Relaxed structures: InCu3O2

Hydrostatic pressure was applied to InCu3O2. The atoms and the lattice relaxed at each pressure.

InCu3O2 (R-3m), at 2.5 GPa, relaxed in PBEsol:
{"group": "R-3m", "cell": {"a": 5.635, "c": 9.684}, "sites": [["Cu", "9e", 0, 0.5, 0], ["In", "3a", 0, 0, 0], ["O", "6c", 0, 0, 0.247]]}

InCu3O2 (R-3m), at 5 GPa, relaxed in PBEsol:
{"group": "R-3m", "cell": {"a": 5.549, "c": 9.661}, "sites": [["Cu", "9e", 0, 0.5, 0], ["In", "3a", 0, 0, 0], ["O", "6c", 0, 0, 0.2425]]}

InCu3O2 (R-3m), at 7.5 GPa, relaxed in PBEsol:
{"group": "R-3m", "cell": {"a": 5.476, "c": 9.643}, "sites": [["Cu", "9e", 0, 0.5, 0], ["In", "3a", 0, 0, 0], ["O", "6c", 0, 0, 0.239]]}

InCu3O2 (R-3m), at 10 GPa, relaxed in PBEsol:
{"group": "R-3m", "cell": {"a": 5.415, "c": 9.624}, "sites": [["Cu", "9e", 0, 0.5, 0], ["In", "3a", 0, 0, 0], ["O", "6c", 0, 0, 0.2362]]}
